Relaxed structures: MoP2

In MoP2, one Mo atom in 12 was replaced by V, Nb or Ta. All runs used one cell of 36 atoms, in which the atoms and the lattice relaxed.

V substituting for Mo in MoP2 (Cmc21), 1 in 12, relaxed in r2SCAN:
36
Lattice="-4.7423 5.5911 4.991 4.7423 -5.5878 4.9872 4.7423 5.5878 -4.9872" pbc="T T T"
P 3.168 4.817 -3.089
P 3.164 3.345 -1.514
P 6.323 3.318 -1.519
P 1.581 8.935 -1.505
P 1.581 0.771 -0.6
P 4.764 0.781 -0.631
P 7.882 0.781 -0.631
P 3.153 6.367 -0.576
Mo 1.581 4.543 0.001
Mo 4.742 4.546 0.002
Mo 0 10.142 0.006
P 1.581 2.236 0.982
P 4.744 2.232 0.975
P 0.039 7.829 1.014
P 1.581 -0.773 1.91
P 4.736 -0.77 1.898
P 0.009 4.834 1.9
P 3.152 4.834 1.9
Mo 0 1.045 2.5
Mo 3.162 1.045 2.5
Mo 6.323 1.04 2.5
Mo -1.586 6.631 2.495
V 1.581 6.618 2.501
P 4.74 -2.242 3.473
P -0.002 3.357 3.476
P 3.164 3.357 3.476
P 1.581 0.774 4.395
P 4.751 0.779 4.411
Mo 3.162 -1.042 4.99
Mo -1.581 4.554 4.993
Mo 1.581 4.554 4.996
P 3.16 -3.356 5.962
P -1.62 2.241 6.001
P 1.581 2.247 5.968
P 1.581 -0.775 6.885
Mo 0.006 1.044 7.483

V substituting for Mo in MoP2 (Cmc21), 1 in 12, relaxed in PBEsol:
36
Lattice="-4.6838 5.5614 4.943 4.6838 -5.5582 4.9393 4.6838 5.5582 -4.9393" pbc="T T T"
P 3.127 4.78 -3.06
P 3.124 3.297 -1.493
P 6.245 3.263 -1.498
P 1.561 8.858 -1.482
P 1.561 0.779 -0.593
P 4.71 0.788 -0.628
P 7.78 0.788 -0.628
P 3.116 6.346 -0.571
Mo 1.561 4.523 -0.006
Mo 4.683 4.524 -0.005
P 4.684 2.249 0.973
P 1.561 2.256 0.981
P 0.042 7.817 1.014
P 1.561 -0.782 1.892
P 4.679 -0.778 1.879
P 0.015 4.8 1.883
P 3.108 4.8 1.883
Mo -0.001 1.036 2.47
Mo 3.124 1.036 2.47
Mo 6.245 1.032 2.469
Mo -1.566 6.594 2.464
V 1.561 6.584 2.472
P 4.682 -2.262 3.446
P -0.004 3.309 3.449
P 3.126 3.309 3.449
P 1.561 0.781 4.353
P 4.69 0.788 4.368
Mo 3.124 -1.034 4.934
Mo -1.561 4.533 4.938
Mo 1.561 4.531 4.939
Mo 4.683 4.533 4.938
P 3.122 -3.309 5.912
P 1.561 2.265 5.918
P -1.603 2.259 5.954
P 1.561 -0.784 6.818
Mo 0.005 1.036 7.403

V substituting for Mo in MoP2 (Cmc21), 1 in 12, relaxed in HSE06:
36
Lattice="-4.6959 5.5511 4.9512 4.6959 -5.547 4.9466 4.6959 5.547 -4.9466" pbc="T T T"
P 3.14 4.777 -3.065
P 3.132 3.309 -1.497
P 6.261 3.28 -1.505
P 1.565 8.859 -1.49
P 1.565 0.768 -0.598
P 4.718 0.78 -0.629
P 7.805 0.78 -0.629
P 3.124 6.326 -0.572
Mo 1.565 4.516 0
Mo 4.696 4.515 -0.001
Mo 0 10.071 0.004
P 1.565 2.231 0.976
P 4.698 2.227 0.972
P 0.042 7.783 1.013
P 1.565 -0.77 1.892
P 4.687 -0.77 1.882
P 0.009 4.796 1.885
P 3.122 4.796 1.885
Mo -0.001 1.035 2.477
Mo 3.131 1.035 2.477
Mo 6.261 1.026 2.479
Mo -1.57 6.582 2.473
V 1.565 6.563 2.48
P 4.694 -2.238 3.449
P -0.003 3.322 3.453
P 3.133 3.322 3.453
P 1.565 0.772 4.357
P 4.702 0.779 4.375
Mo 3.131 -1.032 4.946
Mo -1.565 4.524 4.951
Mo 1.565 4.527 4.955
P 3.128 -3.32 5.918
P 1.565 2.243 5.921
P -1.608 2.236 5.96
P 1.565 -0.772 6.827
Mo 0.005 1.035 7.42

Nb substituting for Mo in MoP2 (Cmc21), 1 in 12, relaxed in r2SCAN:
36
Lattice="-4.7703 5.6108 5.0074 4.7703 -5.6053 5.0013 4.7703 5.6053 -5.0013" pbc="T T T"
P 3.189 4.837 -3.092
P 3.182 3.363 -1.515
P 6.36 3.374 -1.52
P 1.59 8.969 -1.509
P 1.59 0.77 -0.602
P 4.745 0.775 -0.596
P 7.976 0.775 -0.596
P 3.174 6.383 -0.576
Mo 1.59 4.554 -0.001
Mo 4.776 4.562 0
Mo 0 10.176 0.008
P 1.59 2.239 0.983
P 4.771 2.241 0.99
P -0.031 7.875 0.985
P 1.59 -0.757 1.907
P 4.762 -0.769 1.909
P -0.045 4.805 1.888
P 3.225 4.805 1.888
Mo 6.36 1.046 2.512
Mo 0.002 1.05 2.509
Mo 3.178 1.05 2.509
Nb 1.59 6.615 2.489
Mo -1.611 6.655 2.504
P 4.768 -2.243 3.487
P -0.001 3.368 3.496
P 3.181 3.368 3.496
P 1.59 0.781 4.404
P 4.776 0.778 4.426
Mo 3.174 -1.043 5.001
Mo -1.59 4.571 5.009
Mo 1.59 4.575 5.024
P 3.18 -3.365 5.992
P -1.559 2.27 5.987
P 1.59 2.254 5.984
P 1.59 -0.767 6.908
Mo 0.021 1.049 7.505

Nb substituting for Mo in MoP2 (Cmc21), 1 in 12, relaxed in PBEsol:
36
Lattice="-4.7101 5.5814 4.9585 4.7101 -5.5773 4.9539 4.7101 5.5773 -4.9539" pbc="T T T"
P 3.148 4.8 -3.063
P 3.142 3.313 -1.493
P 6.28 3.325 -1.499
P 1.57 8.893 -1.487
P 1.57 0.779 -0.596
P 4.69 0.783 -0.593
P 7.87 0.783 -0.593
P 3.135 6.362 -0.572
Mo 1.57 4.533 -0.009
Mo 4.716 4.541 -0.008
P 1.57 2.258 0.981
P 4.711 2.259 0.987
P -0.029 7.866 0.982
P 1.57 -0.767 1.887
P 4.702 -0.777 1.891
P -0.039 4.771 1.872
P 3.179 4.771 1.872
Mo 0.001 1.042 2.478
Mo 3.139 1.042 2.478
Mo 6.28 1.038 2.481
Mo -1.589 6.619 2.471
Nb 1.57 6.584 2.456
P 4.708 -2.264 3.461
P 0 3.318 3.47
P 3.14 3.318 3.47
P 1.57 0.786 4.362
P 4.716 0.784 4.382
Mo 3.134 -1.036 4.946
Mo -1.569 4.55 4.953
Mo 4.709 4.55 4.953
Mo 1.57 4.551 4.968
P 3.14 -3.318 5.941
P -1.541 2.288 5.936
P 1.57 2.272 5.934
P 1.57 -0.777 6.841
Mo 0.019 1.041 7.425

Nb substituting for Mo in MoP2 (Cmc21), 1 in 12, relaxed in HSE06:
36
Lattice="-4.7257 5.5713 4.9683 4.7257 -5.5648 4.961 4.7257 5.5648 -4.961" pbc="T T T"
P 3.163 4.8 -3.067
P 3.152 3.328 -1.498
P 6.301 3.337 -1.508
P 1.575 8.894 -1.494
P 1.575 0.766 -0.6
P 4.692 0.775 -0.592
P 7.91 0.775 -0.592
P 3.145 6.341 -0.57
Mo 1.575 4.525 0.001
Mo 4.732 4.531 -0.004
Mo 0.001 10.105 0.007
P 1.575 2.232 0.976
P 4.727 2.237 0.987
P -0.031 7.83 0.986
P 1.575 -0.752 1.89
P 4.714 -0.765 1.894
P -0.057 4.761 1.87
P 3.207 4.761 1.87
Mo 0.001 1.043 2.486
Mo 3.149 1.043 2.486
Mo 6.301 1.034 2.491
Mo -1.595 6.607 2.48
Nb 1.575 6.553 2.465
P 4.725 -2.237 3.463
P -0.001 3.333 3.476
P 3.152 3.333 3.476
P 1.575 0.778 4.368
P 4.731 0.776 4.391
Mo 3.144 -1.034 4.957
Mo -1.576 4.54 4.968
Mo 1.575 4.552 4.982
P 3.149 -3.328 5.948
P -1.544 2.265 5.947
P 1.575 2.252 5.937
P 1.575 -0.762 6.851
Mo 0.02 1.042 7.441

Ta substituting for Mo in MoP2 (Cmc21), 1 in 12, relaxed in r2SCAN:
36
Lattice="-4.7713 5.6088 5.0071 4.7713 -5.6021 4.9995 4.7713 5.6021 -4.9995" pbc="T T T"
P 3.19 4.835 -3.091
P 3.18 3.362 -1.514
P 6.362 3.369 -1.521
P 1.59 8.964 -1.507
P 1.59 0.769 -0.601
P 4.745 0.779 -0.598
P 7.978 0.779 -0.598
P 3.176 6.378 -0.575
Mo 1.59 4.553 0.003
Mo 4.777 4.559 0
Mo 0 10.172 0.008
P 1.59 2.237 0.983
P 4.772 2.24 0.991
P -0.026 7.868 0.989
P 1.59 -0.757 1.907
P 4.762 -0.767 1.908
P -0.047 4.804 1.89
P 3.228 4.804 1.89
Mo 6.362 1.046 2.511
Mo 0.002 1.05 2.509
Mo 3.179 1.05 2.509
Ta 1.59 6.612 2.49
Mo -1.613 6.653 2.503
P 4.772 -2.24 3.485
P -0.002 3.365 3.497
P 3.183 3.365 3.497
P 1.59 0.779 4.404
P 4.776 0.776 4.425
Mo 3.175 -1.043 5
Mo -1.59 4.57 5.008
Mo 1.59 4.575 5.019
P 3.18 -3.362 5.991
P -1.564 2.266 5.989
P 1.59 2.255 5.981
P 1.59 -0.765 6.907
Mo 0.023 1.051 7.503

Ta substituting for Mo in MoP2 (Cmc21), 1 in 12, relaxed in PBEsol:
36
Lattice="-4.7118 5.5804 4.9593 4.7118 -5.5747 4.953 4.7118 5.5747 -4.953" pbc="T T T"
P 3.15 4.799 -3.063
P 3.141 3.313 -1.493
P 6.282 3.322 -1.5
P 1.571 8.89 -1.486
P 1.571 0.778 -0.596
P 4.69 0.786 -0.593
P 7.875 0.786 -0.593
P 3.137 6.358 -0.571
Mo 1.571 4.533 -0.005
Mo 4.717 4.539 -0.008
P 1.571 2.257 0.982
P 4.713 2.258 0.988
P -0.027 7.861 0.985
P 1.571 -0.766 1.887
P 4.703 -0.775 1.89
P -0.042 4.769 1.873
P 3.183 4.769 1.873
Mo 0.001 1.042 2.479
Mo 3.14 1.042 2.479
Mo 6.282 1.038 2.481
Mo -1.592 6.618 2.472
Ta 1.571 6.582 2.457
P 4.712 -2.262 3.46
P 0 3.317 3.471
P 3.142 3.317 3.471
P 1.571 0.786 4.363
P 4.716 0.783 4.382
Mo 3.136 -1.036 4.945
Mo -1.57 4.549 4.953
Mo 4.711 4.549 4.953
Mo 1.571 4.552 4.965
P 3.14 -3.316 5.941
P -1.544 2.286 5.938
P 1.571 2.272 5.934
P 1.571 -0.775 6.841
Mo 0.021 1.043 7.425

Ta substituting for Mo in MoP2 (Cmc21), 1 in 12, relaxed in HSE06:
36
Lattice="-4.7294 5.5701 4.9702 4.7294 -5.5611 4.96 4.7294 5.5611 -4.96" pbc="T T T"
P 3.166 4.799 -3.066
P 3.151 3.328 -1.497
P 6.306 3.334 -1.507
P 1.576 8.89 -1.491
P 1.576 0.764 -0.599
P 4.689 0.777 -0.592
P 7.923 0.777 -0.592
P 3.148 6.336 -0.568
Mo 1.576 4.523 0.006
Mo 4.737 4.528 -0.004
Mo 0 10.101 0.009
P 1.576 2.23 0.977
P 4.731 2.235 0.988
P -0.03 7.824 0.99
P 4.716 -0.762 1.894
P 1.576 -0.75 1.892
P -0.066 4.757 1.87
P 3.219 4.757 1.87
Mo 0.002 1.044 2.487
Mo 3.151 1.044 2.487
Mo 6.306 1.034 2.491
Ta 1.576 6.546 2.465
Mo -1.599 6.605 2.482
P 4.731 -2.233 3.463
P -0.003 3.334 3.478
P 3.156 3.334 3.478
P 1.576 0.779 4.37
P 4.734 0.775 4.392
Mo 3.145 -1.033 4.956
Mo -1.577 4.54 4.969
Mo 1.576 4.555 4.978
P 3.151 -3.326 5.948
P -1.546 2.263 5.95
P 1.576 2.255 5.936
P 1.576 -0.759 6.852
Mo 0.023 1.044 7.442
